Y3Sb2Bi (P-3m1)

This crystal was derived from Y3As2Bi (P-3m1) by rearranging the As and Bi atoms into a pattern of space group P3m1, then replacing As by Sb.

How was it computed?
Structure relaxed by r2SCAN in the program VASP. Relaxed separately: PBEsol (VASP) and the machine-learned potential PET-OMat-S.

Computing times, on virtual CPUs of a shared AMD EPYC server
Method | k-points | One run
r2SCAN (VASP) | 9×9×2 | not given
r2SCAN (GPAW) | 9×9×2 | 8.7 min on 8 CPUs
PBEsol (VASP) | 9×9×2 | not given
r2SCAN-L (VASP) | 9×9×2 | not given
HSE06 (VASP) | 8×8×2 | not given
PET-OMat-S | n/a | under 1 s on 1 CPU
One run is the wall time to compute the 12-atom cell from scratch, at fixed geometry with those k-points, plus any analysis of its bands, orbitals and charges, which differs between methods. HSE06 (VASP) takes its exact exchange from every second k-point along each axis.

The density of states is a broadened average over interpolated bands, and can be 20% or more from the value at the Fermi level itself.

What does the calculation predict?
Method | Formation energy (eV/atom) | Volume per atom (Å³) | Bulk modulus (GPa) | Density of states within 0.4 eV of E_F (states/eV per atom)
r2SCAN | −1.322 | 30.48 | n/a | 0.12
PBEsol | −1.119 | 29.18 | n/a | 0.17
PET-OMat-S | −1.070 | 30.52 | 55 | n/a

It has no band gap in r2SCAN, and the states at the Fermi level are mainly Y d and Sb p. It has none in HSE06 either.

What is known of its stability?
At 0 K, PET-OMat-S finds no imaginary vibration in a supercell of 48 atoms.

Where are the atoms?
The crystal is trigonal (P-3m1). Its primitive cell in fractional coordinates:
a, b, c = 4.413, 4.413, 21.683 Å; α, β, γ = 90°, 90°, 120°
Sb 0.3333 0.6667 0.4167
Sb 0.3333 0.6667 0.9167
Sb 0.6667 0.3333 0.0816
Sb 0 0 0.7518
Bi 0.6667 0.3333 0.5843
Bi 0 0 0.2491
Y 0 0 0.9989
Y 0 0 0.4989
Y 0.3333 0.6667 0.1633
Y 0.3333 0.6667 0.67
Y 0.6667 0.3333 0.3344
Y 0.6667 0.3333 0.8344